Relaxed structures: Pt2S3Se

Sheets with different numbers of (100) layers were taken from layered Pt2S3Se, stacked as in the bulk. Indices refer to the conventional cell of the ordered crystal (Cm). On the hexagonal axes of the simpler crystal in which S and Se aren't told apart, (100) is of the type {0001}. Each sheet stands free in vacuum, and its atoms and in-plane lattice relaxed.

Pt2S3Se (Cm), relaxed in HSE06+D3 (VASP):
{"group": "Cm", "cell": {"a": 12.065, "b": 3.576, "c": 6.193, "beta": 120.81}, "sites": [["Pt", "2a", 0.0017, 0.5, 0.4985], ["Pt", "2a", 0.0024, 0, 0.0057], ["S", "2a", 0.1143, 0, 0.7816], ["S", "2a", 0.1206, 0.5, 0.2861], ["S", "2a", 0.3879, 0.5, 0.2205], ["Se", "2a", 0.3732, 0, 0.7076]]}

Pt2S3Se (Cm), relaxed in rVV10 (our DFT code):
{"group": "Cm", "cell": {"a": 12.008, "b": 3.672, "c": 6.358, "beta": 121.9}, "sites": [["Pt", "2a", 0.4974, 0.5, 0.994], ["Pt", "2a", 0.4984, 0, 0.5017], ["S", "2a", 0.1172, 0, 0.785], ["S", "2a", 0.3734, 0, 0.708], ["S", "2a", 0.3807, 0.5, 0.2131], ["Se", "2a", 0.1328, 0.5, 0.2981]]}

Pt2S3Se (Cm), relaxed in r2SCAN+D3(BJ) (our DFT code):
{"group": "Cm", "cell": {"a": 12.039, "b": 3.593, "c": 6.222, "beta": 121.04}, "sites": [["Pt", "2a", 0.0017, 0.5, 0.4986], ["Pt", "2a", 0.0023, 0, 0.0055], ["S", "2a", 0.1164, 0, 0.784], ["S", "2a", 0.1227, 0.5, 0.288], ["S", "2a", 0.3858, 0.5, 0.2183], ["Se", "2a", 0.3711, 0, 0.7056]]}

Pt2S3Se (Cm), relaxed in r2SCAN+D3(BJ)+SOC (our DFT code):
{"group": "Cm", "cell": {"a": 12.079, "b": 3.59, "c": 6.217, "beta": 120.9}, "sites": [["Pt", "2a", 0.0017, 0.5, 0.4986], ["Pt", "2a", 0.0023, 0, 0.0056], ["S", "2a", 0.1162, 0, 0.7837], ["S", "2a", 0.1223, 0.5, 0.2876], ["S", "2a", 0.386, 0.5, 0.2186], ["Se", "2a", 0.3715, 0, 0.7059]]}

A sheet of Pt2S3Se (Cm), 1 layer, relaxed in HSE06+D3 (VASP):
6
Lattice="6.1499 0 0 0 3.5497 0 0 0 15.6438" pbc="T T F"
Se 5.13 1.775 6.512
S 2.044 0 6.671
Pt 0.02 0 7.879
Pt 3.056 1.775 7.872
S 4.103 0 9.063
S 1.022 1.775 9.126

A sheet of Pt2S3Se (Cm), 1 layer, relaxed in rVV10 (our DFT code):
6
Lattice="6.2852 0 0 0 3.6276 0 0 0 15.6438" pbc="T T F"
Se 5.243 1.814 6.468
S 2.088 0 6.639
Pt 0.02 0 7.88
Pt 3.123 1.814 7.873
S 4.195 0 9.097
S 1.043 1.814 9.165

A sheet of Pt2S3Se (Cm), 1 layer, relaxed in r2SCAN+D3(BJ) (our DFT code):
6
Lattice="6.173 0 0 0 3.5625 0 0 0 15.6438" pbc="T T F"
Se 5.149 1.781 6.497
S 2.051 0 6.656
Pt 0.019 0 7.879
Pt 3.068 1.781 7.871
S 4.12 0 9.079
S 1.026 1.781 9.141

A sheet of Pt2S3Se (Cm), 1 layer, relaxed in r2SCAN+D3(BJ)+SOC (our DFT code):
6
Lattice="6.1698 0 0 0 3.5614 0 0 0 15.6438" pbc="T T F"
Se 5.146 1.781 6.495
S 2.05 0 6.654
Pt 0.019 0 7.879
Pt 3.066 1.781 7.871
S 4.117 0 9.081
S 1.025 1.781 9.142

A sheet of Pt2S3Se (Cm), 2 layers, relaxed in HSE06+D3 (VASP):
12
Lattice="6.1681 0 0 0 3.56 0 0 0 20.7398" pbc="T T F"
Se 5.142 1.78 6.419
S 2.054 0 6.58
Pt 0.019 0 7.781
Pt 3.066 1.78 7.78
S 4.12 0 8.955
S 1.021 1.78 9.011
Se 2.068 0 11.724
S 5.138 1.78 11.875
Pt 6.153 0 13.059
Pt 3.11 1.78 13.071
S 1.036 1.78 14.248
S 4.116 0 14.316

A sheet of Pt2S3Se (Cm), 2 layers, relaxed in rVV10 (our DFT code):
12
Lattice="6.316 0 0 0 3.6465 0 0 0 20.7398" pbc="T T F"
Se 5.269 1.823 6.425
S 2.106 0 6.598
Pt 0.023 0 7.834
Pt 3.144 1.823 7.832
S 4.224 0 9.04
S 1.047 1.823 9.099
Se 2.116 0 11.635
S 5.256 1.823 11.792
Pt 6.296 0 13.008
Pt 3.183 1.823 13.02
S 1.058 1.823 14.23
S 4.21 0 14.306

A sheet of Pt2S3Se (Cm), 2 layers, relaxed in r2SCAN+D3(BJ) (our DFT code):
12
Lattice="6.1939 0 0 0 3.5754 0 0 0 20.7398" pbc="T T F"
Se 5.162 1.788 6.425
S 2.061 0 6.587
Pt 0.017 0 7.803
Pt 3.078 1.788 7.804
S 4.137 0 8.993
S 1.023 1.788 9.048
Se 2.079 0 11.689
S 5.16 1.788 11.837
Pt 6.181 0 13.035
Pt 3.125 1.788 13.047
S 1.042 1.788 14.242
S 4.135 0 14.31

A sheet of Pt2S3Se (Cm), 2 layers, relaxed in r2SCAN+D3(BJ)+SOC (our DFT code):
12
Lattice="6.19 0 0 0 3.573 0 0 0 20.7398" pbc="T T F"
Se 5.158 1.787 6.408
S 2.059 0 6.57
Pt 0.017 0 7.788
Pt 3.075 1.787 7.788
S 4.134 0 8.981
S 1.021 1.787 9.035
Se 2.078 0 11.701
S 5.157 1.787 11.85
Pt 6.177 0 13.051
Pt 3.124 1.787 13.063
S 4.133 0 14.327
S 1.042 1.787 14.259
